Relaxed structures: Ti3Ru

Films of Ti3Ru with (010) faces were cut to different thicknesses. Each has the bulk's composition, and bare surfaces. Indices refer to the conventional cell of the ordered crystal (Immm). On the cubic axes of the simpler crystal in which Ti and Ru aren't told apart, (010) is of the type {110}. The in-plane lattice was held at the bulk's, and all atoms relaxed.

Ti3Ru (Immm), relaxed in r2SCAN+rVV10 (our DFT code):
{"group": "Immm", "cell": {"a": 3.091, "b": 4.47, "c": 8.997}, "sites": [["Ru", "2c", 0, 0, 0.5], ["Ti", "2a", 0, 0, 0], ["Ti", "4j", 0, 0.5, 0.2283]]}

The (010) surface of Ti3Ru (Immm), 4.4 Å film, relaxed in r2SCAN (our DFT code):
8
Lattice="9.0227 0 0 0 3.0988 0 0 0 15.2234" pbc="T T F"
Ti 4.511 1.549 6.29
Ti 1.966 0 6.525
Ti 7.057 0 6.525
Ru 0 1.549 7.108
Ru 4.511 0 8.115
Ti 2.545 1.549 8.699
Ti 6.477 1.549 8.699
Ti 0 0 8.934

The (010) surface of Ti3Ru (Immm), 4.4 Å film, relaxed in PBEsol (GPAW):
8
Lattice="8.9341 0 0 0 3.0638 0 0 0 15.2234" pbc="T T F"
Ti 4.467 1.532 6.286
Ti 1.974 0 6.525
Ti 6.96 0 6.525
Ru 0 1.532 7.092
Ru 4.467 0 8.132
Ti 2.493 1.532 8.698
Ti 6.441 1.532 8.698
Ti 0 0 8.937

The (010) surface of Ti3Ru (Immm), 4.4 Å film, relaxed in LDA (our DFT code):
8
Lattice="8.845 0 0 0 3.0307 0 0 0 15.2234" pbc="T T F"
Ti 4.423 1.515 6.315
Ti 1.967 0 6.541
Ti 6.878 0 6.541
Ru 0 1.515 7.085
Ru 4.423 0 8.138
Ti 2.456 1.515 8.682
Ti 6.389 1.515 8.682
Ti 0 0 8.909

The (010) surface of Ti3Ru (Immm), 4.4 Å film, relaxed in r2SCAN+rVV10 (our DFT code):
8
Lattice="8.9968 0 0 0 3.0914 0 0 0 15.2234" pbc="T T F"
Ti 4.498 1.546 6.281
Ti 1.96 0 6.522
Ti 7.037 0 6.522
Ru 0 1.546 7.113
Ru 4.498 0 8.111
Ti 2.538 1.546 8.702
Ti 6.458 1.546 8.702
Ti 0 0 8.943

The (010) surface of Ti3Ru (Immm), 6.7 Å film, relaxed in r2SCAN (our DFT code):
12
Lattice="9.0227 0 0 0 3.0988 0 0 0 17.4468" pbc="T T F"
Ti 1.983 0 6.432
Ti 7.039 0 6.432
Ru 0 1.549 6.678
Ti 4.511 1.549 6.68
Ti 0 0 8.723
Ru 4.511 0 8.723
Ti 2.347 1.549 8.723
Ti 6.675 1.549 8.723
Ru 0 1.549 10.768
Ti 4.511 1.549 10.767
Ti 1.983 0 11.015
Ti 7.039 0 11.015

The (010) surface of Ti3Ru (Immm), 6.7 Å film, relaxed in PBEsol (GPAW):
12
Lattice="8.9341 0 0 0 3.0638 0 0 0 17.4468" pbc="T T F"
Ti 1.998 0 6.457
Ti 6.936 0 6.457
Ru 0 1.532 6.687
Ti 4.467 1.532 6.661
Ti 0 0 8.723
Ru 4.467 0 8.723
Ti 2.323 1.532 8.723
Ti 6.611 1.532 8.723
Ru 0 1.532 10.759
Ti 4.467 1.532 10.786
Ti 1.998 0 10.99
Ti 6.936 0 10.99

The (010) surface of Ti3Ru (Immm), 6.7 Å film, relaxed in LDA (our DFT code):
12
Lattice="8.845 0 0 0 3.0307 0 0 0 17.4468" pbc="T T F"
Ti 1.983 0 6.497
Ti 6.862 0 6.497
Ru 0 1.515 6.702
Ti 4.423 1.515 6.683
Ti 0 0 8.723
Ru 4.423 0 8.723
Ti 2.294 1.515 8.723
Ti 6.551 1.515 8.723
Ru 0 1.515 10.745
Ti 4.423 1.515 10.764
Ti 1.983 0 10.95
Ti 6.862 0 10.95

The (010) surface of Ti3Ru (Immm), 6.7 Å film, relaxed in r2SCAN+rVV10 (our DFT code):
12
Lattice="8.9968 0 0 0 3.0914 0 0 0 17.4468" pbc="T T F"
Ti 1.983 0 6.434
Ti 7.014 0 6.434
Ru 0 1.546 6.684
Ti 4.498 1.546 6.676
Ti 0 0 8.723
Ru 4.498 0 8.723
Ti 2.343 1.546 8.723
Ti 6.654 1.546 8.723
Ru 0 1.546 10.763
Ti 4.498 1.546 10.771
Ti 1.983 0 11.013
Ti 7.014 0 11.013

The (010) surface of Ti3Ru (Immm), 8.9 Å film, relaxed in r2SCAN (our DFT code):
16
Lattice="9.0227 0 0 0 3.0988 0 0 0 19.6702" pbc="T T F"
Ti 1.957 0 6.457
Ti 7.066 0 6.457
Ti 4.511 1.549 6.627
Ru 0 1.549 6.736
Ru 4.511 0 8.672
Ti 2.386 1.549 8.67
Ti 6.636 1.549 8.67
Ti 0 0 8.816
Ti 4.511 1.549 10.854
Ti 2.125 0 11.001
Ti 6.898 0 11.001
Ru 0 1.549 10.998
Ru 4.511 0 12.934
Ti 0 0 13.043
Ti 2.555 1.549 13.213
Ti 6.468 1.549 13.213

The (010) surface of Ti3Ru (Immm), 8.9 Å film, relaxed in PBEsol (GPAW):
16
Lattice="8.9341 0 0 0 3.0638 0 0 0 19.6702" pbc="T T F"
Ti 1.973 0 6.484
Ti 6.962 0 6.484
Ti 4.467 1.532 6.614
Ru 0 1.532 6.757
Ru 4.467 0 8.669
Ti 2.353 1.532 8.679
Ti 6.581 1.532 8.679
Ti 0 0 8.823
Ti 4.467 1.532 10.847
Ti 2.114 0 10.991
Ti 6.82 0 10.991
Ru 0 1.532 11.001
Ru 4.467 0 12.913
Ti 0 0 13.056
Ti 2.494 1.532 13.186
Ti 6.44 1.532 13.186

The (010) surface of Ti3Ru (Immm), 8.9 Å film, relaxed in LDA (our DFT code):
16
Lattice="8.845 0 0 0 3.0307 0 0 0 19.6702" pbc="T T F"
Ti 1.955 0 6.536
Ti 6.89 0 6.536
Ti 4.423 1.515 6.653
Ru 0 1.515 6.787
Ru 4.423 0 8.679
Ti 2.321 1.515 8.696
Ti 6.524 1.515 8.696
Ti 0 0 8.841
Ti 4.423 1.515 10.829
Ti 2.102 0 10.974
Ti 6.743 0 10.974
Ru 0 1.515 10.992
Ru 4.423 0 12.883
Ti 0 0 13.017
Ti 2.468 1.515 13.134
Ti 6.377 1.515 13.134

The (010) surface of Ti3Ru (Immm), 8.9 Å film, relaxed in r2SCAN+rVV10 (our DFT code):
16
Lattice="8.9968 0 0 0 3.0914 0 0 0 19.6702" pbc="T T F"
Ti 1.955 0 6.461
Ti 7.041 0 6.461
Ti 4.498 1.546 6.625
Ru 0 1.546 6.743
Ru 4.498 0 8.674
Ti 2.379 1.546 8.673
Ti 6.618 1.546 8.673
Ti 0 0 8.82
Ti 4.498 1.546 10.851
Ti 2.12 0 10.997
Ti 6.877 0 10.997
Ru 0 1.546 10.996
Ru 4.498 0 12.928
Ti 0 0 13.045
Ti 2.543 1.546 13.209
Ti 6.454 1.546 13.209
